Relaxed structures: B6P

In B6P, every P atom was replaced by As or Sb. Each began in the structure of B6P, and the atoms and the lattice relaxed within its symmetry.

B6P (R-3m), relaxed in RPBE+D3 (GPAW):
{"group": "R-3m", "cell": {"a": 5.995, "c": 11.829}, "sites": [["B", "18h", 0.0221, 0.511, 0.6952], ["B", "18h", 0.1044, 0.2089, 0.8821], ["P", "6c", 0, 0, 0.405]]}

B6P (R-3m), relaxed in PBE+D3 (SIESTA):
{"group": "R-3m", "cell": {"a": 6.02, "c": 11.916}, "sites": [["B", "18h", 0.0211, 0.5106, 0.6952], ["B", "18h", 0.1044, 0.2089, 0.882], ["P", "6c", 0, 0, 0.4055]]}

B6Sb (R-3m), relaxed in PBEsol (VASP):
{"group": "R-3m", "cell": {"a": 6.439, "c": 11.978}, "sites": [["B", "18h", 0.0502, 0.5251, 0.6944], ["B", "18h", 0.1012, 0.2024, 0.8799], ["Sb", "6c", 0, 0, 0.3885]]}

B6Sb (R-3m), relaxed in RPBE+D3 (GPAW):
{"group": "R-3m", "cell": {"a": 6.458, "c": 12.044}, "sites": [["B", "18h", 0.0493, 0.5246, 0.6945], ["B", "18h", 0.1014, 0.2027, 0.8798], ["Sb", "6c", 0, 0, 0.3894]]}

B6Sb (R-3m), relaxed in PBE+D3 (SIESTA):
{"group": "R-3m", "cell": {"a": 6.487, "c": 12.095}, "sites": [["B", "18h", 0.0488, 0.5244, 0.6946], ["B", "18h", 0.1012, 0.2023, 0.8792], ["Sb", "6c", 0, 0, 0.3888]]}
